Cubic Fe3Sb4O6F6 from first principles

The starting structure is that of Zn3Sb4O6F6 (I-43m), with Zn replaced by Fe.

Method
VASP relaxed the atoms and the lattice in PBE+U, with PBE PAW potentials (O, F, Fe_pv, Sb), a 520 eV cutoff, Gaussian smearing of 0.05 eV, U = 5.3 eV on Fe d and 4×4×4 k-points along the computed cell's own vectors. r2SCAN was run once at that geometry, with no U, from the same starting spins. The spins are collinear and spin–orbit coupling is left out, so no moment has an orbital part. An atom's moment is the part within a sphere round it, so the atoms' moments needn't add up to the cell's. In a test, such moments on V to Ni lay typically 0.2 to 0.4 μB from measured ordered moments. In a test, a search of spin orders like the one below ended with antiparallel spins for three in four known antiferromagnets, and with parallel ones for seven in eight ferromagnets.

Computing times, on virtual CPUs of a shared Intel Xeon server
Method | k-points | Work | Runs | Total CPU time
PBE+U (VASP) | 4×4×4 | 1 cell of 19 atoms, relaxed | 3 | 96 min
r2SCAN (VASP) | 4×4×4 | 1 cell of 19 atoms, fixed geometry | 1 | 36 min
A total includes any relaxation, mostly from another method's geometry, and further runs for band edges, spin states, other properties or references, whose cells and meshes can differ.

The PBE+U formation energy is against the pure elements, each relaxed by the same method but with no U on Fe. It includes the fitted corrections of Wang et al. (2021) that the Materials Project uses: −0.687 eV for each O, −0.462 eV for each F and −2.256 eV for each Fe. In a test on known compounds, such values lay typically 0.05 eV per atom from measured enthalpies, and over 0.18 in one case of ten. It doesn't show whether the crystal is stable against other compounds.

Results
Property | Method and value
Net spin moment of the 19-atom cell | PBE+U gives 12.00 μB, r2SCAN gives 12.06 μB
Formation energy | PBE+U gives −2.132 eV/atom
Volume | PBE+U gives 15.65 Å³ per atom

In PBE+U the state given has parallel spins, and a gap at the computed k-points. Its spins started with sizes of 5 μB on Fe. The crystal was first relaxed from a start with parallel spins, and one other pattern of signs was then tried at that geometry. The first state is the one given. The other had antiparallel spins that don't cancel, with a net moment of 3.93 μB for this cell, and lay 333 meV per atom of Fe above it. An order that wasn't tried may lie lower. The relaxation kept the symmetry of the atoms and their starting spins. Any distortions of under 0.02 Å were then averaged out.

Structure
The crystal is cubic, I-43m (No. 217), with a = 8.410 Å. These and the sites are of the conventional cell, and the computed one has 19 atoms.

Element | Site | Position | Spin moment in PBE+U (μB) | Spin moment in r2SCAN (μB)
O | 12e | 0, 0, 0.2475 | 0.02 | 0.04
F | 12d | 0, 1/4, 1/2 | 0.04 | 0.06
Fe | 6b | 0, 0, 1/2 | 3.78 | 3.72
Sb | 8c | 0.3425, 0.3425, 0.3425 | 0.00 | 0.00